Relaxed structures: MgCr2O4

In MgCr2O4, one Mg atom in 4 was replaced by Li or Sb. All runs used one cell of 28 atoms, in which the atoms and the lattice relaxed.

MgCr2O4 (I41/amd), spin-polarized, relaxed in PBEsol (VASP):
{"group": "I4_1/amd", "origin": 2, "cell": {"a": 5.927, "c": 8.109}, "sites": [["Cr", "8c", 0, 0, 0], ["Mg", "4b", 0, 0.25, 0.375], ["O", "16h", 0, 0.0275, 0.7558]]}

Li substituting for Mg in MgCr2O4 (I41/amd), 1 in 4, spin-polarized, relaxed in PBEsol (VASP):
{"group": "P-4m2", "cell": {"a": 5.903, "c": 8.066}, "sites": [["Cr", "4j", 0, 0.2491, 0.128], ["Cr", "4k", 0.2463, 0.5, 0.3758], ["Li", "1d", 0, 0, 0.5], ["Mg", "1b", 0.5, 0.5, 0], ["Mg", "2g", 0, 0.5, 0.746], ["O", "4j", 0, 0.2231, 0.8814], ["O", "4j", 0, 0.2798, 0.3697], ["O", "4k", 0.2224, 0.5, 0.1313], ["O", "4k", 0.2794, 0.5, 0.6188]]}

Sb substituting for Mg in MgCr2O4 (I41/amd), 1 in 4, spin-polarized, relaxed in PBEsol (VASP):
28
Lattice="0 4.2408 -4.2408 0 4.2414 4.2414 8.2768 0 0" pbc="T T T"
O 5.147 3.303 -3.303
Cr 3.171 3.176 -3.176
O 1.209 3.008 -3.008
Mg 6.218 2.12 -2.12
O 1.209 1.232 -1.232
O 3.083 3.064 -1.177
O 5.194 5.418 -1.177
Cr 3.171 1.064 -1.064
Cr 1.07 3.202 -1.038
O 7.327 3.283 -0.958
O 0.951 5.199 -0.958
Cr 7.206 5.279 -1.038
O 5.147 0.938 -0.938
Sb 8.271 0 0
Mg 4.138 4.241 0
O 3.131 0.938 0.938
Cr 7.206 3.203 1.038
O 0.951 3.283 0.958
O 7.327 5.199 0.959
Cr 1.07 5.28 1.039
Cr 5.106 1.064 1.064
O 7.068 1.234 1.234
O 5.194 3.064 1.177
O 3.083 5.418 1.177
Mg 2.061 2.121 2.121
O 7.068 3.008 3.008
Cr 5.106 3.177 3.177
O 3.131 3.303 3.303
